Relaxed structures: CdSnO2

In CdSnO2, every Cd atom was replaced by Mg or Zn. Each began in the structure of CdSnO2, and the atoms and the lattice relaxed within its symmetry.

CdSnO2 (P4mm), unstable to distortion according to a learned potential, relaxed in PBE+D3(BJ) (GPAW):
{"group": "P4mm", "cell": {"a": 3.935, "c": 4.352}, "sites": [["Cd", "1b", 0.5, 0.5, 0.7625], ["O", "2c", 0, 0.5, 0.0039], ["Sn", "1a", 0, 0, 0.2298]]}

MgSnO2 (P4mm), held on the lattice of CdSnO2, relaxed in PBE+D3(BJ) (GPAW):
{"group": "P4mm", "cell": {"a": 3.935, "c": 4.351}, "sites": [["Mg", "1b", 0.5, 0.5, 0.8578], ["O", "2c", 0, 0.5, 0.9663], ["Sn", "1a", 0, 0, 0.2096]]}
